Relaxed structures: IrCoAl2

The amount of Ga in IrCoAl2 was varied, by putting it in place of one Al atom in cells of 32, 16 and 8 atoms. In each cell the atoms and the lattice relaxed.

Ga substituting for Al in IrCoAl2 (P4/mmm), 6.25% Ga, spin-polarized, relaxed in PBEsol (VASP):
{"group": "I4mm", "cell": {"a": 8.267, "c": 11.59}, "sites": [["Al", "2a", 0, 0, 0.1318], ["Al", "2a", 0, 0, 0.6333], ["Al", "2a", 0, 0, 0.8673], ["Al", "4b", 0, 0.5, 0.1325], ["Al", "4b", 0, 0.5, 0.3674], ["Al", "8c", 0.2492, 0.2492, 0.8675], ["Al", "8c", 0.2499, 0.2499, 0.6328], ["Co", "8d", 0, 0.25, 0.7502], ["Co", "8d", 0, 0.2505, 0.2501], ["Ga", "2a", 0, 0, 0.3638], ["Ir", "8d", 0, 0.2499, 0.5002], ["Ir", "8d", 0, 0.25, 0.0002]]}

Ga substituting for Al in IrCoAl2 (P4/mmm), 12.5% Ga, spin-polarized, relaxed in PBEsol (VASP):
{"group": "I4mm", "cell": {"a": 5.852, "c": 11.581}, "sites": [["Al", "2a", 0, 0, 0.1308], ["Al", "2a", 0, 0, 0.634], ["Al", "2a", 0, 0, 0.8679], ["Al", "4b", 0, 0.5, 0.133], ["Al", "4b", 0, 0.5, 0.3677], ["Co", "8c", 0.2497, 0.2497, 0.7502], ["Ga", "2a", 0, 0, 0.3634], ["Ir", "8c", 0.2495, 0.2495, 0.5004]]}

Ga substituting for Al in IrCoAl2 (P4/mmm), 25% Ga, spin-polarized, relaxed in PBEsol (VASP):
8
Lattice="0 0 4.1401 0 -4.1401 0 5.7993 2.07 -2.07" pbc="T T T"
Ir 0.01 -2.07 0
Co 2.904 -2.07 0
Al 1.533 0 0
Ga 4.225 0 0
Al 1.542 -2.07 2.07
Al 4.27 -2.07 2.07
Ir 0.01 0 2.07
Co 2.904 0 2.07
